Relaxed structures: ScLuAl2O6

In ScLuAl2O6, every O atom was replaced by S or Se. Each began in the structure of ScLuAl2O6, and the atoms and the lattice relaxed within its symmetry.

ScLuAl2O6 (P21/c), unstable to distortion according to a learned potential, relaxed in PBEsol (GPAW):
{"group": "P2_1/c", "cell": {"a": 7.916, "b": 5.233, "c": 5.272, "beta": 95.56}, "sites": [["Al", "4e", 0.2155, 0.5307, 0.4939], ["Lu", "2d", 0.5, 0, 0.5], ["O", "4e", 0.0595, 0.1514, 0.1616], ["O", "4e", 0.2418, 0.6504, 0.1566], ["O", "4e", 0.3925, 0.1392, 0.1306], ["Sc", "2c", 0, 0, 0.5]]}

ScLuAl2O6 (P21/c), unstable to distortion according to a learned potential, relaxed in SCAN (VASP):
{"group": "P2_1/c", "cell": {"a": 8.275, "b": 5.155, "c": 5.173, "beta": 92.7}, "sites": [["Al", "4e", 0.2306, 0.5269, 0.5061], ["Lu", "2d", 0.5, 0, 0.5], ["O", "4e", 0.0778, 0.1505, 0.1605], ["O", "4e", 0.2398, 0.6517, 0.169], ["O", "4e", 0.3989, 0.1356, 0.1354], ["Sc", "2c", 0, 0, 0.5]]}

ScLuAl2S6 (P21/c), relaxed in PBEsol (GPAW):
{"group": "P2_1/c", "cell": {"a": 9.439, "b": 6.412, "c": 6.58, "beta": 100.94}, "sites": [["Al", "4e", 0.1987, 0.547, 0.4828], ["Lu", "2d", 0.5, 0, 0.5], ["S", "4e", 0.0539, 0.1518, 0.1767], ["S", "4e", 0.2553, 0.6322, 0.1421], ["S", "4e", 0.3932, 0.1425, 0.1257], ["Sc", "2c", 0, 0, 0.5]]}

ScLuAl2S6 (P21/c), relaxed in SCAN (VASP):
{"group": "P2_1/c", "cell": {"a": 9.486, "b": 6.465, "c": 6.594, "beta": 100.25}, "sites": [["Al", "4e", 0.2004, 0.5487, 0.4891], ["Lu", "2d", 0.5, 0, 0.5], ["S", "4e", 0.0512, 0.1507, 0.1729], ["S", "4e", 0.254, 0.6325, 0.1429], ["S", "4e", 0.392, 0.1404, 0.1276], ["Sc", "2c", 0, 0, 0.5]]}

ScLuAl2Se6 (P21/c), relaxed in PBEsol (GPAW):
{"group": "P2_1/c", "cell": {"a": 9.915, "b": 6.739, "c": 6.915, "beta": 101.3}, "sites": [["Al", "4e", 0.197, 0.5484, 0.4793], ["Lu", "2d", 0.5, 0, 0.5], ["Sc", "2c", 0, 0, 0.5], ["Se", "4e", 0.0569, 0.1537, 0.1807], ["Se", "4e", 0.2572, 0.6288, 0.1374], ["Se", "4e", 0.3954, 0.1433, 0.126]]}

ScLuAl2Se6 (P21/c), relaxed in SCAN (VASP):
{"group": "P2_1/c", "cell": {"a": 9.975, "b": 6.803, "c": 6.942, "beta": 100.63}, "sites": [["Al", "4e", 0.1991, 0.5502, 0.4868], ["Lu", "2d", 0.5, 0, 0.5], ["Sc", "2c", 0, 0, 0.5], ["Se", "4e", 0.0532, 0.152, 0.1766], ["Se", "4e", 0.2559, 0.6293, 0.1386], ["Se", "4e", 0.3939, 0.1417, 0.1285]]}
